Computed properties of Au2Cu2InSb (I4mm)

Au2Cu2InSb was built from Au2Cu2InSn (I4mm; itself made from CuAuSn by substitution) by replacing Sn by Sb.

Structure relaxed by r2SCAN in the program VASP. Relaxed separately: PBEsol (VASP) and the machine-learned potential MACE-MPA-0.

Computing times, on virtual CPUs of a shared server
Method | k-points | One run
r2SCAN (VASP) | 10×10×10 | not given
r2SCAN (GPAW) | 10×10×10 | 7.3 min on 8 CPUs
PBEsol (VASP) | 10×10×10 | not given
revTPSS (VASP) | 10×10×10 | not given
MACE-MPA-0 | n/a | under 1 s on 1 CPU
One run is the wall time to compute the 6-atom cell from scratch, at fixed geometry with those k-points, plus any analysis of its bands, orbitals and charges, which differs between methods.

The density of states is a broadened average over interpolated bands, and can be 20% or more from the value at the Fermi level itself.

The crystal is tetragonal (I4mm). Its primitive cell in extended XYZ format, in Å:
6
Lattice="2.9049 0 2.9049 2.9049 0 -2.9049 -2.9049 6.4559 0" pbc="T T T"
Cu 1.452 6.452 -1.452
Cu 1.452 6.452 1.452
In 0 4.463 0
Sb 2.905 1.982 0
Au 0 1.701 0
Au 2.905 4.773 0

Property | r2SCAN | PBEsol | MACE-MPA-0
Formation energy (eV/atom) | −0.089 | −0.094 | −0.065
Volume per atom (Å³) | 18.16 | 17.74 | 18.85
Bulk modulus (GPa) | n/a | n/a | 81
Density of states at E_F (states/eV per atom) | 0.29 | 0.30 | n/a

It has no band gap in r2SCAN.

At 0 K, MACE-MPA-0 finds no imaginary vibration in a supercell of 24 atoms.